Orthorhombic LiAlTe2 from first principles

The starting structure is that of SnSe (Cmcm), with Sn replaced by equal parts of Li and Al and Se replaced by Te in one ordered arrangement.

We optimised the atoms and lattice with plane-wave PBE+D3(BJ) in Quantum ESPRESSO, keeping the symmetry. For comparison we relaxed it with r2SCAN+D3(BJ)-ATM (our DFT code).

Computing times, on virtual CPUs of a shared Intel Xeon (Granite Rapids) server
Method | k-points | One run
PBE+D3(BJ) (Quantum ESPRESSO) | 10×10×10 | 1.9 min on 4 CPUs
r2SCAN+D3(BJ)-ATM (our DFT code) | 10×10×10 | not given
One run is the wall time to compute the 4-atom cell from scratch, at fixed geometry with those k-points, plus any analysis of its bands, orbitals and charges, which differs between methods.

A machine-learned potential finds that this structure, once disturbed, distorts and gains at least 36 meV per atom. The density of states is a broadened average over interpolated bands, and can be 20% or more from the value at the Fermi level itself. The orbitals' densities at the program's own Fermi level add up to more than the PBE+D3(BJ) density of states. Two such values in three are over 10% too low, and some by half. The Fermi velocity is from interpolated bands, which at times puts it 10 to 20% too low.

Property | PBE+D3(BJ) | r2SCAN+D3(BJ)-ATM
Formation energy (eV/atom) | −0.475 | −0.567
Volume per atom (Å³) | 25.17 | 26.61
Density of states at E_F (states/eV per atom) | 0.31 | 0.31
Mean Fermi velocity (10⁵ m/s) | 6.6 | 6.2

It has no band gap in PBE+D3(BJ), and the states at the Fermi level are mainly Te p.

A sample of this composition has been made, with a cell that fits I-42d (quoted by Benkhedim et al., 2022).

data_LiAlTe2
_symmetry_space_group_name_H-M 'Amm2'
_symmetry_Int_Tables_number 38
_cell_length_a 3.848
_cell_length_b 3.786
_cell_length_c 13.825
_cell_angle_alpha 90
_cell_angle_beta 90
_cell_angle_gamma 90
loop_
_atom_site_label
_atom_site_fract_x
_atom_site_fract_y
_atom_site_fract_z
Li1 0.5 0 0.8251
Al1 0 0 0.1838
Te1 0 0 0.3725
Te2 0.5 0 0.6185